Relaxed structures: BaSrHf2O6

Biaxial strain was applied to BaSrHf2O6 in the (110) plane. Positive strain is tensile. Indices refer to the conventional cell of the ordered crystal (P4/mmm). On the cubic axes of the simpler crystal in which Sr and Ba aren't told apart, (110) is of the type {100}. The atoms and the rest of the lattice relaxed, so that the only stress is the imposed one.

BaSrHf2O6 (P4/mmm), -1.6% biaxial strain in the (110) plane, relaxed in PBEsol (VASP):
{"group": "Cmmm", "cell": {"a": 8.12, "b": 8.313, "c": 4.058}, "sites": [["Ba", "2c", 0, 0.5, 0.5], ["Hf", "4e", 0.25, 0.25, 0], ["O", "4f", 0.25, 0.25, 0.5], ["O", "4g", 0.2228, 0, 0], ["O", "4i", 0, 0.2711, 0], ["Sr", "2d", 0, 0, 0.5]]}

BaSrHf2O6 (P4/mmm), -0.8% biaxial strain in the (110) plane, relaxed in PBEsol (VASP):
{"group": "Cmmm", "cell": {"a": 8.186, "b": 8.283, "c": 4.091}, "sites": [["Ba", "2c", 0, 0.5, 0.5], ["Hf", "4e", 0.25, 0.25, 0], ["O", "4f", 0.25, 0.25, 0.5], ["O", "4g", 0.2256, 0, 0], ["O", "4i", 0, 0.268, 0], ["Sr", "2d", 0, 0, 0.5]]}

BaSrHf2O6 (P4/mmm), +0.8% biaxial strain in the (110) plane, relaxed in PBEsol (VASP):
{"group": "Cmmm", "cell": {"a": 8.183, "b": 8.318, "c": 4.157}, "sites": [["Ba", "2b", 0, 0.5, 0], ["Hf", "4f", 0.25, 0.25, 0.5], ["O", "4e", 0.25, 0.25, 0], ["O", "4h", 0.2225, 0, 0.5], ["O", "4j", 0, 0.272, 0.5], ["Sr", "2a", 0, 0, 0]]}

BaSrHf2O6 (P4/mmm), +1.6% biaxial strain in the (110) plane, relaxed in PBEsol (VASP):
{"group": "Cmmm", "cell": {"a": 8.151, "b": 8.384, "c": 4.19}, "sites": [["Ba", "2b", 0, 0.5, 0], ["Hf", "4f", 0.25, 0.25, 0.5], ["O", "4e", 0.25, 0.25, 0], ["O", "4h", 0.2214, 0, 0.5], ["O", "4j", 0, 0.2739, 0.5], ["Sr", "2a", 0, 0, 0]]}

BaSrHf2O6 (P4/mmm), +1.6% biaxial strain in the (110) plane, other dimensions held, relaxed in PBEsol (VASP):
{"group": "Cmmm", "cell": {"a": 8.252, "b": 8.384, "c": 4.19}, "sites": [["Ba", "2b", 0, 0.5, 0], ["Hf", "4f", 0.25, 0.25, 0.5], ["O", "4e", 0.25, 0.25, 0], ["O", "4h", 0.2273, 0, 0.5], ["O", "4j", 0, 0.2676, 0.5], ["Sr", "2a", 0, 0, 0]]}
